Computed properties of CsK4H5 (C2/m)

The starting structure is a calculated one from the Alexandria database (agm006096637).

How was it computed?
HSE06: hybrid DFT (our DFT code), gave the structure
r2SCAN: meta-GGA DFT (our DFT code), relaxed for itself
r2SCAN+SOC: meta-GGA DFT (our DFT code), relaxed for itself
PET-OMAD-S+D3(BJ): machine-learned potential, relaxed for itself

Computing times, on virtual CPUs of a shared AMD EPYC server
Method | k-points | One run
HSE06 (our DFT code) | 7×7×7 | 40 s on 8 CPUs
HSE06 (VASP) | 4×4×4 | not given
r2SCAN (our DFT code) | 7×7×7 | 84 s on 1 CPU
r2SCAN+SOC (our DFT code) | 7×7×7 | 1.7 min on 2 CPUs
HSEsol (VASP) | 4×4×4 | not given
PET-OMAD-S+D3(BJ) | n/a | under 1 s on 1 CPU
One run is the wall time to compute the 10-atom cell from scratch, at fixed geometry with those k-points, plus any analysis of its bands, orbitals and charges, which differs between methods. Semilocal runs correct the energies, forces and stresses of HSE06 (VASP) and HSEsol (VASP) for a coarse k-mesh, and a single run's time leaves them out.

Where are the atoms?
The crystal is monoclinic, C2/m (No. 12), with a = 13.672 Å, b = 4.106 Å, c = 10.155 Å, β = 119.3°. Its sites are H 2c (0, 0, 1/2), 4i (0.2066, 0, 0.3139), 4i (0.3914, 0, 0.1146); K 4i (0.1971, 0, 0.7931), 4i (0.3989, 0, 0.5924); Cs 2a (0, 0, 0). Cs has 6 H at 3.05 to 3.08 Å; K has 6 H at 2.76 to 3.04 Å.

What is known of its stability?
At 0 K, PBEsol in our DFT code finds no imaginary vibration at the zone centre.

What does the calculation predict?
Property | HSE06 | r2SCAN | r2SCAN+SOC | PET-OMAD-S+D3(BJ)
Band gap (eV) | 3.91 | 3.29 | 3.29 | n/a
Formation energy (eV/atom) | −0.201 | −0.270 | −0.270 | −0.274
Volume per atom (Å³) | 24.86 | 24.60 | 24.59 | 22.08
Bulk modulus (GPa) | n/a | n/a | n/a | 13
Harmonic-mean electron mass (m_e) | n/a | 0.603 | 0.603 | n/a
Harmonic-mean hole mass (m_e) | n/a | 1.67 | 1.67 | n/a
Shear modulus (GPa) | n/a | n/a | n/a | 10

In HSE06 the gap is indirect; the valence edge is mainly H s; the conduction edge is mainly Cs d, K s and K d.